Crystal record: FeCu3 (P4/mmm)

The starting structure is Materials Project mp-1224953.

PBE: plane-wave DFT (Quantum ESPRESSO), gave the structure
SevenNet-l3i5: machine-learned potential, relaxed for itself

Computing times, on virtual CPUs of a shared server
Method | k-points | One run
PBE (Quantum ESPRESSO) | 14×14×5 | 1.8 min on 8 CPUs
SevenNet-l3i5 | n/a | under 1 s on 1 CPU
One run is the wall time to compute the 4-atom cell from scratch, at fixed geometry with those k-points, plus any analysis of its bands, orbitals and charges, which differs between methods.

The density of states is a broadened average over interpolated bands, and can be 20% or more from the value at the Fermi level itself. The Fermi velocity is from interpolated bands, which at times puts it 10 to 20% too low. Bulk FeCu3 was computed with parallel spins. At its relaxed geometry under PBE, one antiparallel start ends about 400 meV per magnetic atom higher, and no other order was tried.

The crystal is tetragonal (P4/mmm). Its primitive cell in extended XYZ format, in Å:
4
Lattice="1.7958 -1.7958 0 1.7958 1.7958 0 0 0 7.3717" pbc="T T T"
Fe 0 0 0
Cu 1.796 0 5.518
Cu 0 0 3.686
Cu 1.796 0 1.854

Property | PBE | SevenNet-l3i5
Formation energy (eV/atom) | 0.077 | 0.073
Spin moment per atom (μB) | 0.67 | n/a
Volume per atom (Å³) | 11.89 | 11.95
Bulk modulus (GPa) | n/a | 186
Density of states at E_F (states/eV per atom) | 0.61 | n/a
Mean Fermi velocity (10⁵ m/s) | 4.4 | n/a

It has no band gap in PBE, and the states at the Fermi level are mainly Fe d and Cu d. The force field EAM disagrees on the bulk modulus, giving 133 GPa.

At 0 K, SevenNet-l3i5 finds no imaginary vibration in a supercell of 64 atoms. In PBE it is unstable against its elements.